Relaxed structures: MgF2

In MgF2, every F atom was replaced by H, Cl or Br. Each began in the structure of MgF2, and the atoms and the lattice relaxed within its symmetry.

MgBr2 (P42/mnm), relaxed in PBEsol (VASP):
{"group": "P4_2/mnm", "cell": {"a": 6.341, "c": 3.92}, "sites": [["Br", "4f", 0.1964, 0.8036, 0.5], ["Mg", "2a", 0, 0, 0]]}
